Relaxed structures: PbS

In PbS, a fraction x of the Pb atoms was replaced by Sn. Every composition used one cell of 8 atoms with 4 of these sites, and the atoms and the lattice relaxed.

SnPb3S4 (Pm-3m), unstable to distortion according to a learned potential, relaxed in PBE (VASP):
{"group": "Pm-3m", "cell": {"a": 5.974}, "sites": [["Pb", "3c", 0, 0.5, 0.5], ["S", "1b", 0.5, 0.5, 0.5], ["S", "3d", 0, 0, 0.5], ["Sn", "1a", 0, 0, 0]]}

Sn3PbS4 (Pm-3m), unstable to distortion according to a learned potential, relaxed in PBE (VASP):
{"group": "Pm-3m", "cell": {"a": 5.89}, "sites": [["Pb", "1a", 0, 0, 0], ["S", "1b", 0.5, 0.5, 0.5], ["S", "3d", 0, 0, 0.5], ["Sn", "3c", 0, 0.5, 0.5]]}
